Relaxed structures: CrRhPt14

One point defect at a time was put into CrRhPt14: Pt vacancy (site 1 of 5); Pt vacancy (site 2 of 5); Pt vacancy (site 3 of 5). The perfect cell has 32 atoms. Its lattice was held, and the atoms relaxed.

CrRhPt14 (P4/mmm), spin-polarized, relaxed in PBEsol:
{"group": "P4/mmm", "cell": {"a": 5.514, "c": 7.771}, "sites": [["Cr", "1a", 0, 0, 0], ["Pt", "1b", 0, 0, 0.5], ["Pt", "1d", 0.5, 0.5, 0.5], ["Pt", "2e", 0, 0.5, 0.5], ["Pt", "2f", 0, 0.5, 0], ["Pt", "8r", 0.2482, 0.2482, 0.2434], ["Rh", "1c", 0.5, 0.5, 0]]}

A neutral Pt vacancy (site 1 of 5) in CrRhPt14 (P4/mmm), 32-atom cell, spin-polarized, relaxed in PBEsol:
{"group": "I4/mmm", "cell": {"a": 7.798, "c": 15.542}, "sites": [["Cr", "4e", 0, 0, 0.2496], ["Pt", "2b", 0, 0, 0.5], ["Pt", "4c", 0, 0.5, 0], ["Pt", "8f", 0.25, 0.25, 0.25], ["Pt", "8h", 0.2443, 0.2443, 0], ["Pt", "16n", 0, 0.243, 0.126], ["Pt", "16n", 0, 0.2501, 0.3728], ["Rh", "4d", 0, 0.5, 0.25]]}

A neutral Pt vacancy (site 2 of 5) in CrRhPt14 (P4/mmm), 32-atom cell, spin-polarized, relaxed in PBEsol:
{"group": "I4/mmm", "cell": {"a": 7.798, "c": 15.542}, "sites": [["Cr", "4d", 0, 0.5, 0.25], ["Pt", "2a", 0, 0, 0], ["Pt", "4c", 0, 0.5, 0], ["Pt", "8f", 0.25, 0.25, 0.25], ["Pt", "8h", 0.2477, 0.2477, 0.5], ["Pt", "16n", 0, 0.2459, 0.3749], ["Pt", "16n", 0, 0.2537, 0.1276], ["Rh", "4e", 0, 0, 0.25]]}

A neutral Pt vacancy (site 3 of 5) in CrRhPt14 (P4/mmm), 32-atom cell, spin-polarized, relaxed in PBEsol:
{"group": "Fmmm", "cell": {"a": 11.028, "b": 11.028, "c": 15.542}, "sites": [["Cr", "8d", 0.25, 0, 0.25], ["Pt", "4b", 0, 0, 0.5], ["Pt", "8e", 0.25, 0.25, 0], ["Pt", "8f", 0.25, 0.25, 0.25], ["Pt", "8g", 0.2422, 0, 0], ["Pt", "8h", 0, 0.2458, 0], ["Pt", "8i", 0, 0, 0.2507], ["Pt", "32p", 0.1229, 0.1223, 0.1261], ["Pt", "32p", 0.1272, 0.1245, 0.3732], ["Rh", "8c", 0, 0.25, 0.25]]}
